Relaxed structures: Sr2HfZrO6

In Sr2HfZrO6, every Hf atom was replaced by Ti, Ru or Sn. Each began in the structure of Sr2HfZrO6, and the atoms and the lattice relaxed within its symmetry.

Sr2ZrTiO6 (I4/m), held on the lattice of Sr2HfZrO6, relaxed in PBE:
{"group": "I4/m", "cell": {"a": 5.799, "c": 8.373}, "sites": [["O", "4e", 0, 0, 0.2438], ["O", "8h", 0.2053, 0.28, 0], ["Sr", "4d", 0, 0.5, 0.25], ["Ti", "2a", 0, 0, 0], ["Zr", "2b", 0, 0, 0.5]]}
